Relaxed structures: Ti3Cu2Al

In Ti3Cu2Al, one Cu atom in 8 was replaced by Co, Ag or Pt. All runs used one cell of 24 atoms, in which the atoms and the lattice relaxed.

Ti3Cu2Al (P4/mmm), relaxed in r2SCAN:
{"group": "P4/mmm", "cell": {"a": 2.8, "c": 11.248}, "sites": [["Al", "1d", 0.5, 0.5, 0.5], ["Cu", "2h", 0.5, 0.5, 0.1604], ["Ti", "1a", 0, 0, 0], ["Ti", "2g", 0, 0, 0.3226]]}

Ti3Cu2Al (P4/mmm), relaxed in PBEsol:
{"group": "P4/mmm", "cell": {"a": 2.776, "c": 11.213}, "sites": [["Al", "1d", 0.5, 0.5, 0.5], ["Cu", "2h", 0.5, 0.5, 0.1609], ["Ti", "1a", 0, 0, 0], ["Ti", "2g", 0, 0, 0.3222]]}

Ti3Cu2Al (P4/mmm), relaxed in HSE06:
{"group": "P4/mmm", "cell": {"a": 2.809, "c": 11.284}, "sites": [["Al", "1d", 0.5, 0.5, 0.5], ["Cu", "2h", 0.5, 0.5, 0.1611], ["Ti", "1a", 0, 0, 0], ["Ti", "2g", 0, 0, 0.3251]]}

Co substituting for Cu in Ti3Cu2Al (P4/mmm), 1 in 8, spin-polarized, relaxed in r2SCAN:
{"group": "I4mm", "cell": {"a": 5.648, "c": 22.205}, "sites": [["Al", "2a", 0, 0, 0.4992], ["Al", "2a", 0, 0, 0.998], ["Al", "4b", 0, 0.5, 0.4985], ["Co", "2a", 0, 0, 0.3296], ["Cu", "2a", 0, 0, 0.1699], ["Cu", "2a", 0, 0, 0.6716], ["Cu", "2a", 0, 0, 0.8305], ["Cu", "4b", 0, 0.5, 0.1711], ["Cu", "4b", 0, 0.5, 0.3308], ["Ti", "8c", 0.247, 0.247, 0.4093], ["Ti", "8c", 0.2474, 0.2474, 0.2517], ["Ti", "8c", 0.2499, 0.2499, 0.0891]]}

Co substituting for Cu in Ti3Cu2Al (P4/mmm), 1 in 8, spin-polarized, relaxed in PBEsol:
{"group": "I4mm", "cell": {"a": 5.565, "c": 22.189}, "sites": [["Al", "2a", 0, 0, 0.5003], ["Al", "2a", 0, 0, 0.9988], ["Al", "4b", 0, 0.5, 0.4995], ["Co", "2a", 0, 0, 0.3274], ["Cu", "2a", 0, 0, 0.1689], ["Cu", "2a", 0, 0, 0.6712], ["Cu", "2a", 0, 0, 0.8298], ["Cu", "4b", 0, 0.5, 0.1709], ["Cu", "4b", 0, 0.5, 0.3307], ["Ti", "8c", 0.2459, 0.2459, 0.4092], ["Ti", "8c", 0.2466, 0.2466, 0.2518], ["Ti", "8c", 0.2499, 0.2499, 0.5894]]}

Ag substituting for Cu in Ti3Cu2Al (P4/mmm), 1 in 8, relaxed in r2SCAN:
{"group": "I4mm", "cell": {"a": 5.616, "c": 22.737}, "sites": [["Ag", "2a", 0, 0, 0.3304], ["Al", "2a", 0, 0, 0.0016], ["Al", "2a", 0, 0, 0.5005], ["Al", "4b", 0, 0.5, 0.0011], ["Cu", "2a", 0, 0, 0.1698], ["Cu", "2a", 0, 0, 0.6677], ["Cu", "2a", 0, 0, 0.8305], ["Cu", "4b", 0, 0.5, 0.1686], ["Cu", "4b", 0, 0.5, 0.33], ["Ti", "8c", 0.2452, 0.2452, 0.7476], ["Ti", "8c", 0.246, 0.246, 0.9138], ["Ti", "8c", 0.25, 0.25, 0.5886]]}

Ag substituting for Cu in Ti3Cu2Al (P4/mmm), 1 in 8, relaxed in PBEsol:
{"group": "I4mm", "cell": {"a": 5.566, "c": 22.662}, "sites": [["Ag", "2a", 0, 0, 0.3305], ["Al", "2a", 0, 0, 0.0016], ["Al", "2a", 0, 0, 0.5005], ["Al", "4b", 0, 0.5, 0.001], ["Cu", "2a", 0, 0, 0.1693], ["Cu", "2a", 0, 0, 0.6676], ["Cu", "2a", 0, 0, 0.8306], ["Cu", "4b", 0, 0.5, 0.1684], ["Cu", "4b", 0, 0.5, 0.3303], ["Ti", "8c", 0.2455, 0.2455, 0.7477], ["Ti", "8c", 0.2461, 0.2461, 0.9136], ["Ti", "8c", 0.25, 0.25, 0.5888]]}

Pt substituting for Cu in Ti3Cu2Al (P4/mmm), 1 in 8, relaxed in r2SCAN:
{"group": "I4mm", "cell": {"a": 5.595, "c": 22.717}, "sites": [["Al", "2a", 0, 0, 0.0006], ["Al", "2a", 0, 0, 0.5009], ["Al", "4b", 0, 0.5, 0.0007], ["Cu", "2a", 0, 0, 0.1682], ["Cu", "2a", 0, 0, 0.6689], ["Cu", "2a", 0, 0, 0.83], ["Cu", "4b", 0, 0.5, 0.1696], ["Cu", "4b", 0, 0.5, 0.3306], ["Pt", "2a", 0, 0, 0.3284], ["Ti", "8c", 0.2482, 0.2482, 0.749], ["Ti", "8c", 0.2498, 0.2498, 0.5891], ["Ti", "8c", 0.2499, 0.2499, 0.9123]]}

Pt substituting for Cu in Ti3Cu2Al (P4/mmm), 1 in 8, relaxed in PBEsol:
{"group": "I4mm", "cell": {"a": 5.54, "c": 22.687}, "sites": [["Al", "2a", 0, 0, 0.0007], ["Al", "2a", 0, 0, 0.5009], ["Al", "4b", 0, 0.5, 0.0007], ["Cu", "2a", 0, 0, 0.168], ["Cu", "2a", 0, 0, 0.6688], ["Cu", "2a", 0, 0, 0.8303], ["Cu", "4b", 0, 0.5, 0.1692], ["Cu", "4b", 0, 0.5, 0.3305], ["Pt", "2a", 0, 0, 0.3297], ["Ti", "8c", 0.2486, 0.2486, 0.7489], ["Ti", "8c", 0.2495, 0.2495, 0.9122], ["Ti", "8c", 0.2498, 0.2498, 0.5892]]}

Pt substituting for Cu in Ti3Cu2Al (P4/mmm), 1 in 8, relaxed in HSE06:
{"group": "I4mm", "cell": {"a": 5.648, "c": 22.507}, "sites": [["Al", "2a", 0, 0, 0], ["Al", "2a", 0, 0, 0.5015], ["Al", "4b", 0, 0.5, 0.0008], ["Cu", "2a", 0, 0, 0.1679], ["Cu", "2a", 0, 0, 0.6684], ["Cu", "2a", 0, 0, 0.8293], ["Cu", "4b", 0, 0.5, 0.1704], ["Cu", "4b", 0, 0.5, 0.3326], ["Pt", "2a", 0, 0, 0.3217], ["Ti", "8c", 0.247, 0.247, 0.7493], ["Ti", "8c", 0.2472, 0.2472, 0.4133], ["Ti", "8c", 0.2499, 0.2499, 0.5882]]}
